Relaxed structures: Cd3Zn3S5Se

A uniaxial stress strained Cd3Zn3S5Se along [11-20]. Positive strain is tensile. Indices refer to the conventional cell of the ordered crystal (P3m1). The atoms and the rest of the lattice relaxed, so that the only stress is the imposed one.

Cd3Zn3S5Se (P3m1), +1% uniaxial strain along [11-20], relaxed in PBEsol (VASP):
{"group": "Cm", "cell": {"a": 6.859, "b": 4.017, "c": 19.64, "beta": 90.01}, "sites": [["Cd", "2a", 0.0034, 0, 0.0037], ["Cd", "2a", 0.3312, 0, 0.3326], ["Cd", "2a", 0.3321, 0, 0.6621], ["S", "2a", 0.1676, 0.5, 0.0525], ["S", "2a", 0.168, 0.5, 0.711], ["S", "2a", 0.3315, 0, 0.2045], ["S", "2a", 0.333, 0, 0.5339], ["S", "2a", 0.4954, 0.5, 0.3814], ["Se", "2a", 0.0043, 0, 0.8702], ["Zn", "2a", 0.1662, 0.5, 0.1703], ["Zn", "2a", 0.169, 0.5, 0.8284], ["Zn", "2a", 0.4985, 0.5, 0.4994]]}

Cd3Zn3S5Se (P3m1), +2% uniaxial strain along [11-20], relaxed in PBEsol (VASP):
{"group": "Cm", "cell": {"a": 6.826, "b": 4.057, "c": 19.599, "beta": 90.02}, "sites": [["Cd", "2a", 0.0074, 0, 0.0039], ["Cd", "2a", 0.3268, 0, 0.3328], ["Cd", "2a", 0.3318, 0, 0.6624], ["S", "2a", 0.1691, 0.5, 0.0523], ["S", "2a", 0.1703, 0.5, 0.7108], ["S", "2a", 0.3293, 0, 0.2043], ["S", "2a", 0.331, 0, 0.5338], ["S", "2a", 0.4885, 0.5, 0.3813], ["Se", "2a", 0.0111, 0, 0.8701], ["Zn", "2a", 0.1653, 0.5, 0.1703], ["Zn", "2a", 0.174, 0.5, 0.8285], ["Zn", "2a", 0.4952, 0.5, 0.4995]]}

Cd3Zn3S5Se (P3m1), +3% uniaxial strain along [11-20], relaxed in PBEsol (VASP):
{"group": "Cm", "cell": {"a": 6.795, "b": 4.097, "c": 19.555, "beta": 90.04}, "sites": [["Cd", "2a", 0.0109, 0, 0.0041], ["Cd", "2a", 0.3235, 0, 0.3331], ["Cd", "2a", 0.3318, 0, 0.6626], ["S", "2a", 0.1701, 0.5, 0.0521], ["S", "2a", 0.1729, 0.5, 0.7106], ["S", "2a", 0.327, 0, 0.2042], ["S", "2a", 0.3295, 0, 0.5337], ["S", "2a", 0.4827, 0.5, 0.3811], ["Se", "2a", 0.0171, 0, 0.8699], ["Zn", "2a", 0.1642, 0.5, 0.1704], ["Zn", "2a", 0.178, 0.5, 0.8286], ["Zn", "2a", 0.4923, 0.5, 0.4995]]}

Cd3Zn3S5Se (P3m1), +3% uniaxial strain along [11-20], other dimensions held, relaxed in PBEsol (VASP):
{"group": "Cm", "cell": {"a": 6.889, "b": 4.097, "c": 19.683, "beta": 90.0}, "sites": [["Cd", "2a", 0.0071, 0, 0.0042], ["Cd", "2a", 0.3276, 0, 0.3332], ["Cd", "2a", 0.3316, 0, 0.6628], ["S", "2a", 0.1688, 0.5, 0.052], ["S", "2a", 0.1701, 0.5, 0.7106], ["S", "2a", 0.3294, 0, 0.2044], ["S", "2a", 0.331, 0, 0.5339], ["S", "2a", 0.4893, 0.5, 0.381], ["Se", "2a", 0.0107, 0, 0.8699], ["Zn", "2a", 0.165, 0.5, 0.1702], ["Zn", "2a", 0.1738, 0.5, 0.8285], ["Zn", "2a", 0.4955, 0.5, 0.4993]]}
